Relaxed structures: AlBSb2

Films of AlBSb2 with (11-20) faces were cut to different thicknesses. Each has the bulk's composition, and bare surfaces. Indices refer to the conventional cell of the ordered crystal (R3m). On the cubic axes of the simpler crystal in which B and Al aren't told apart, (11-20) is of the type {110}. The in-plane lattice was held at the bulk's, and all atoms relaxed.

The (11-20) surface of AlBSb2 (R3m), 4.0 Å film, relaxed in r2SCAN (VASP):
8
Lattice="7.1588 -0.0172 0 -2.2574 6.6126 0 0 0 15.0004" pbc="T T F"
Sb 4.04 2.427 6.034
Sb -1.099 5.563 6.618
B 5.786 3.356 7.126
Al 3.43 0.188 7.34
Al 2.302 3.495 7.661
B 6.915 0.049 7.874
Sb 0.029 2.256 8.382
Sb 2.911 5.733 8.966

The (11-20) surface of AlBSb2 (R3m), 4.0 Å film, relaxed in PBEsol (VASP):
8
Lattice="7.1481 -0.0008 0 -2.239 6.5587 0 0 0 15.0004" pbc="T T F"
Sb 4.048 2.429 6.017
Sb -1.081 5.503 6.623
B 5.781 3.331 7.129
Al 3.417 0.213 7.353
Al 2.298 3.492 7.647
B 6.9 0.052 7.872
Sb 0.038 2.224 8.378
Sb 2.929 5.708 8.983

The (11-20) surface of AlBSb2 (R3m), 6.0 Å film, relaxed in r2SCAN (VASP):
12
Lattice="7.1588 -0.0172 0 -2.2574 6.6126 0 0 0 17.0007" pbc="T T F"
Sb 3.957 2.696 6.085
Al 3.482 0.308 6.927
Sb -1.089 5.544 7.006
B 5.519 3.351 7.638
B 7.022 0.024 8.5
Sb 0.143 2.239 8.5
Al 2.765 2.922 8.5
Sb 2.802 5.616 8.5
B 5.519 3.351 9.363
Sb -1.089 5.544 9.995
Al 3.482 0.308 10.074
Sb 3.957 2.696 10.916

The (11-20) surface of AlBSb2 (R3m), 6.0 Å film, relaxed in PBEsol (VASP):
12
Lattice="7.1481 -0.0008 0 -2.239 6.5587 0 0 0 17.0007" pbc="T T F"
Sb 3.978 2.713 6.069
Al 3.45 0.364 7.022
Sb -1.061 5.488 7.026
B 5.49 3.333 7.645
B 6.998 0.031 8.5
Sb 0.152 2.215 8.5
Al 2.799 2.848 8.5
Sb 2.832 5.537 8.5
B 5.49 3.333 9.355
Al 3.45 0.364 9.978
Sb -1.061 5.488 9.975
Sb 3.978 2.713 10.932

The (11-20) surface of AlBSb2 (R3m), 8.0 Å film, relaxed in r2SCAN (VASP):
16
Lattice="7.1588 -0.0172 0 -2.2574 6.6126 0 0 0 19.0011" pbc="T T F"
Sb 3.952 2.627 5.907
Sb -1.295 5.677 6.625
Al 3.381 0.238 6.924
B 5.768 3.382 7.039
Al 2.581 3.138 8.183
Sb -0.026 2.336 8.502
Sb 2.774 5.732 8.605
B -2.237 6.567 8.596
Sb 3.903 2.426 10.396
B -1.108 3.261 10.405
Sb -1.155 5.642 10.499
Al 1.452 6.444 10.818
B 6.896 0.076 11.962
Al 2.252 3.544 12.077
Sb -0.166 2.371 12.377
Sb 2.823 5.933 13.094

The (11-20) surface of AlBSb2 (R3m), 8.0 Å film, relaxed in PBEsol (VASP):
16
Lattice="7.1481 -0.0008 0 -2.239 6.5587 0 0 0 19.0011" pbc="T T F"
Sb 3.985 2.643 5.887
Sb -1.282 5.625 6.668
Al 3.356 0.299 7
B 5.767 3.364 7.064
Al 2.58 3.097 8.154
Sb -0.027 2.297 8.511
Sb 2.79 5.682 8.636
B 4.922 6.503 8.617
Sb 3.91 2.403 10.365
B 6.041 3.224 10.384
Sb -1.147 5.577 10.491
Al 1.461 6.376 10.847
B 6.887 0.085 11.937
Al 2.237 3.578 12.001
Sb -0.163 2.346 12.334
Sb 2.866 5.922 13.114
